Crystal record: HfIrFeB2 (I-4m2)

HfIrFeB2 was built from ScIrCoB2 (I-4m2) by replacing Co by Fe, then replacing Sc by Hf.

Our DFT code relaxed the cell in r2SCAN, with our DFT code's soft PAW datasets, plane waves to 500 eV, Gaussian smearing of 0.1 eV. A copy was also relaxed with the hybrid HSE06 (our DFT code), PBEsol (VASP) and the machine-learned potential MACE-MPA-0.

Computing times, on virtual CPUs of a shared AMD EPYC server
Method | k-points | One run
r2SCAN (our DFT code) | 10×10×10 | 65 s on 1 CPU
r2SCAN (VASP) | 10×10×10 | not given
PBEsol (VASP) | 10×10×10 | not given
MVS (VASP) | 10×10×10 | not given
r2SCAN+rVV10 (our DFT code) | 10×10×10 | 37 s on 1 CPU
HSE06 (our DFT code) | 8×8×8 | 49 s on 4 CPUs
HISS (our DFT code) | 8×8×8 | 48 s on 4 CPUs
RPA@PBEsol (VASP) | n/a | not given
MACE-MPA-0 | n/a | under 1 s on 1 CPU
PBEsol+DMFT (w2dynamics) | 16×16×16 | not given
One run is the wall time to compute the 5-atom cell from scratch, at fixed geometry with those k-points, plus any analysis of its bands, orbitals and charges, which differs between methods. The RPA's time for a cell covers about twenty starts of its program, on the primitive cell and several k-meshes, which count as one run. DMFT's k-points and times are for primitive cells, which can have fewer atoms, and one run covers its bands and all the iterations of its loop.

The properties listed below are for a state with no moment on Fe. HSE06 tends to make a metal's bands too wide and its moments too large, so a GGA is often nearer to measurement. The density of states is a broadened average over interpolated bands, and can be 20% or more from the value at the Fermi level itself.

Formation energy (eV/atom): r2SCAN gives −0.540, HSE06 gives −0.391, PBEsol gives −0.675, MACE-MPA-0 gives −0.604
Volume per atom (Å³): r2SCAN gives 11.25, HSE06 gives 11.31, PBEsol gives 11.08, MACE-MPA-0 gives 11.26
Bulk modulus (GPa): MACE-MPA-0 gives 227
Density of states at E_F (states/eV per atom): r2SCAN gives 0.58, HSE06 gives 0.34, PBEsol gives 0.60
Highest phonon at Γ (cm⁻¹): HSE06 gives 627, MACE-MPA-0 gives 487

It has no band gap in r2SCAN. It has none in HSE06 or HISS either. Dynamical mean-field theory (PBEsol+DMFT in w2dynamics; U = 6.6 eV and J = 0.82 eV on Fe d) describes the paramagnet at 600 K. Such results depend on U and J. The paramagnet is a Fermi liquid. It has a mass enhancement of 1.4 and no large unscreened d moment.

At 0 K, HSE06 finds no imaginary vibration at the zone centre. The RPA's numerical error is about 5 meV per atom in a crystal with a clear gap and 15 in one without (40 in a magnetic metal), or at times three times that, so it doesn't resolve smaller differences. Its formation energies count from magnetic elements whose own energies can be 0.1 to 0.2 eV per atom off. In RPA@PBEsol (VASP), at the r2SCAN geometry and so with some strain energy, this crystal's formation energy from the elements is −0.579 eV/atom.

data_HfIrFeB2
_symmetry_space_group_name_H-M 'I-4m2'
_symmetry_Int_Tables_number 119
_cell_length_a 3.605
_cell_length_b 3.605
_cell_length_c 8.653
_cell_angle_alpha 90
_cell_angle_beta 90
_cell_angle_gamma 90
loop_
_atom_site_label
_atom_site_fract_x
_atom_site_fract_y
_atom_site_fract_z
B1 0 0 0.3887
Hf1 0 0 0
Fe1 0.5 0 0.25
Ir1 0 0.5 0.25